Relaxed structures: TiMo3

In TiMo3, every Ti atom was replaced by V, Nb or W. Each began in the structure of TiMo3, and the atoms and the lattice relaxed within its symmetry.

TiMo3 (Immm), relaxed in LDA (VASP):
{"group": "Immm", "cell": {"a": 3.117, "b": 4.373, "c": 8.803}, "sites": [["Mo", "2c", 0, 0, 0.5], ["Mo", "4j", 0, 0.5, 0.2447], ["Ti", "2a", 0, 0, 0]]}

TiMo3 (Immm), relaxed in LAK (VASP):
{"group": "Immm", "cell": {"a": 3.211, "b": 4.479, "c": 9.099}, "sites": [["Mo", "2c", 0, 0, 0.5], ["Mo", "4j", 0, 0.5, 0.2421], ["Ti", "2a", 0, 0, 0]]}

TiMo3 (Immm), relaxed in mBEEF (VASP):
{"group": "Immm", "cell": {"a": 3.142, "b": 4.404, "c": 8.899}, "sites": [["Mo", "2c", 0, 0, 0.5], ["Mo", "4j", 0, 0.5, 0.243], ["Ti", "2a", 0, 0, 0]]}

TiMo3 (Immm), relaxed in HSE03 (our DFT code):
{"group": "Immm", "cell": {"a": 3.153, "b": 4.372, "c": 8.965}, "sites": [["Mo", "2c", 0, 0, 0.5], ["Mo", "4j", 0, 0.5, 0.2419], ["Ti", "2a", 0, 0, 0]]}

VMo3 (Immm), relaxed in LDA (VASP):
{"group": "Immm", "cell": {"a": 3.073, "b": 4.342, "c": 8.675}, "sites": [["Mo", "2c", 0, 0, 0.5], ["Mo", "4j", 0, 0.5, 0.2508], ["V", "2a", 0, 0, 0]]}

VMo3 (Immm), relaxed in LAK (VASP):
{"group": "Immm", "cell": {"a": 3.155, "b": 4.452, "c": 8.927}, "sites": [["Mo", "2c", 0, 0, 0.5], ["Mo", "4j", 0, 0.5, 0.2496], ["V", "2a", 0, 0, 0]]}

VMo3 (Immm), relaxed in mBEEF (VASP):
{"group": "Immm", "cell": {"a": 3.094, "b": 4.369, "c": 8.747}, "sites": [["Mo", "2c", 0, 0, 0.5], ["Mo", "4j", 0, 0.5, 0.2501], ["V", "2a", 0, 0, 0]]}

VMo3 (Immm), relaxed in HSE06 (our DFT code):
{"group": "Immm", "cell": {"a": 3.093, "b": 4.374, "c": 8.735}, "sites": [["Mo", "2c", 0, 0, 0.5], ["Mo", "4j", 0, 0.5, 0.2504], ["V", "2a", 0, 0, 0]]}

VMo3 (Immm), relaxed in HSE03 (our DFT code):
{"group": "Immm", "cell": {"a": 3.095, "b": 4.376, "c": 8.741}, "sites": [["Mo", "2c", 0, 0, 0.5], ["Mo", "4j", 0, 0.5, 0.2504], ["V", "2a", 0, 0, 0]]}

NbMo3 (Immm), relaxed in LDA (VASP):
{"group": "Immm", "cell": {"a": 3.145, "b": 4.448, "c": 8.908}, "sites": [["Mo", "2c", 0, 0, 0.5], ["Mo", "4j", 0, 0.5, 0.2474], ["Nb", "2a", 0, 0, 0]]}

NbMo3 (Immm), relaxed in LAK (VASP):
{"group": "Immm", "cell": {"a": 3.228, "b": 4.566, "c": 9.168}, "sites": [["Mo", "2c", 0, 0, 0.5], ["Mo", "4j", 0, 0.5, 0.2464], ["Nb", "2a", 0, 0, 0]]}

NbMo3 (Immm), relaxed in mBEEF (VASP):
{"group": "Immm", "cell": {"a": 3.164, "b": 4.474, "c": 8.958}, "sites": [["Mo", "2c", 0, 0, 0.5], ["Mo", "4j", 0, 0.5, 0.2471], ["Nb", "2a", 0, 0, 0]]}

WMo3 (Immm), relaxed in r2SCAN (our DFT code):
{"group": "Immm", "cell": {"a": 3.156, "b": 4.464, "c": 8.919}, "sites": [["Mo", "2c", 0, 0, 0.5], ["Mo", "4j", 0, 0.5, 0.25], ["W", "2a", 0, 0, 0]]}

WMo3 (Immm), relaxed in LDA (VASP):
{"group": "Immm", "cell": {"a": 3.124, "b": 4.415, "c": 8.835}, "sites": [["Mo", "2c", 0, 0, 0.5], ["Mo", "4j", 0, 0.5, 0.25], ["W", "2a", 0, 0, 0]]}

WMo3 (Immm), relaxed in LAK (VASP):
{"group": "Immm", "cell": {"a": 3.2, "b": 4.525, "c": 9.043}, "sites": [["Mo", "2c", 0, 0, 0.5], ["Mo", "4j", 0, 0.5, 0.25], ["W", "2a", 0, 0, 0]]}

WMo3 (Immm), relaxed in mBEEF (VASP):
{"group": "Immm", "cell": {"a": 3.134, "b": 4.432, "c": 8.865}, "sites": [["Mo", "2c", 0, 0, 0.5], ["Mo", "4j", 0, 0.5, 0.2502], ["W", "2a", 0, 0, 0]]}

WMo3 (Immm), relaxed in HSE06 (our DFT code):
{"group": "Immm", "cell": {"a": 3.148, "b": 4.442, "c": 8.876}, "sites": [["Mo", "2c", 0, 0, 0.5], ["Mo", "4j", 0, 0.5, 0.2496], ["W", "2a", 0, 0, 0]]}

WMo3 (Immm), relaxed in HSE03 (our DFT code):
{"group": "Immm", "cell": {"a": 3.149, "b": 4.44, "c": 8.885}, "sites": [["Mo", "2c", 0, 0, 0.5], ["Mo", "4j", 0, 0.5, 0.2497], ["W", "2a", 0, 0, 0]]}

WMo3 (Immm), held on the lattice of TiMo3, relaxed in r2SCAN (our DFT code):
{"group": "Immm", "cell": {"a": 3.16, "b": 4.424, "c": 8.936}, "sites": [["Mo", "2c", 0, 0, 0.5], ["Mo", "4j", 0, 0.5, 0.2501], ["W", "2a", 0, 0, 0]]}

WMo3 (Immm), held on the lattice of TiMo3, relaxed in PBEsol (our DFT code):
{"group": "Immm", "cell": {"a": 3.135, "b": 4.399, "c": 8.856}, "sites": [["Mo", "2c", 0, 0, 0.5], ["Mo", "4j", 0, 0.5, 0.25], ["W", "2a", 0, 0, 0]]}

WMo3 (Immm), held on the lattice of TiMo3, relaxed in LDA (VASP):
{"group": "Immm", "cell": {"a": 3.117, "b": 4.374, "c": 8.803}, "sites": [["Mo", "2c", 0, 0, 0.5], ["Mo", "4j", 0, 0.5, 0.25], ["W", "2a", 0, 0, 0]]}

WMo3 (Immm), held on the lattice of TiMo3, relaxed in LAK (VASP):
{"group": "Immm", "cell": {"a": 3.211, "b": 4.478, "c": 9.1}, "sites": [["Mo", "2c", 0, 0, 0.5], ["Mo", "4j", 0, 0.5, 0.2501], ["W", "2a", 0, 0, 0]]}

WMo3 (Immm), held on the lattice of TiMo3, relaxed in mBEEF (VASP):
{"group": "Immm", "cell": {"a": 3.142, "b": 4.404, "c": 8.899}, "sites": [["Mo", "2c", 0, 0, 0.5], ["Mo", "4j", 0, 0.5, 0.2503], ["W", "2a", 0, 0, 0]]}

WMo3 (Immm), held on the lattice of TiMo3, relaxed in HSE06 (our DFT code):
{"group": "Immm", "cell": {"a": 3.152, "b": 4.367, "c": 8.967}, "sites": [["Mo", "2c", 0, 0, 0.5], ["Mo", "4j", 0, 0.5, 0.2498], ["W", "2a", 0, 0, 0]]}

WMo3 (Immm), held on the lattice of TiMo3, relaxed in HSE03 (our DFT code):
{"group": "Immm", "cell": {"a": 3.154, "b": 4.372, "c": 8.964}, "sites": [["Mo", "2c", 0, 0, 0.5], ["Mo", "4j", 0, 0.5, 0.2499], ["W", "2a", 0, 0, 0]]}
